Crystal record: V3TiC4 (Cmmm)

V3TiC4 was derived from Nb3TiC4 (Cmmm) by replacing Nb by V.

Method
Structure relaxed by PBEsol in a DFT program. Relaxed separately: the hybrid HSE06.

Computing times, on virtual CPUs of a shared AMD EPYC server
Method | k-points | One run
PBEsol | 7×7×12 | 25 s on 1 CPU
r2SCAN | 7×7×12 | 36 s on 1 CPU
HSE06 | 6×6×10 | 72 s on 2 CPUs
One run is the wall time to compute the 8-atom cell from scratch, at fixed geometry with those k-points, plus any analysis of its bands, orbitals and charges, which differs between methods.

The formation energy's elemental references include diamond-cubic C. The resistivity is only the part that phonons cause in a perfect, ordered crystal, by the Boltzmann equation with harmonic phonons and no thermal expansion. In tests, half of 74 compounds measured 1.1 to 2 times r2SCAN's value, or 1.2 to 2.1 times PBEsol's, in part from their defects. A quarter measured more, carbides often several times as much, and a few about a third less than was computed. With a mean free path under about 3 nm a real metal's resistivity begins to saturate. That is left out, and may be why PBEsol puts titanium's and vanadium's about 25% high. The mean over directions is the inverse of the mean conductivity, and is near a polycrystal's value. HSE06 tends to make a metal's bands too wide and its moments too large, so a GGA is often nearer to measurement.

Properties
Property | PBEsol | HSE06
Formation energy (eV/atom) | −0.638 | −0.686
Volume per atom (Å³) | 8.99 | 8.96
Resistivity from phonons at 300 K (mean over directions), in μΩ cm | 31.9 | n/a
Bulk modulus (GPa) | 313 | n/a

It has no band gap in PBEsol, and the states at the Fermi level are mainly V d. It has none in HSE06 either.

Experiment
The measured Young's modulus is 413 GPa (Deillon et al., 2021; on samples of about this composition whose sites are disordered), while PBEsol gives 538 GPa.

Stability
At 0 K, PBEsol finds no imaginary vibration in a supercell of 128 atoms, though r2SCAN in a DFT program finds an imaginary vibration in a supercell of 128 atoms, which may only come from too few k-points.

Structure
The crystal is orthorhombic (Cmmm). Its primitive cell in extended XYZ format, in Å:
8
Lattice="2.9425 -4.1546 0 2.9425 4.1546 0 0 0 2.9399" pbc="T T T"
C 1.507 0 1.47
C 4.378 0 1.47
C 2.943 -2.052 0
C 2.943 2.052 0
Ti 0 0 0
V 2.943 0 0
V 1.471 2.077 1.47
V 1.471 -2.077 1.47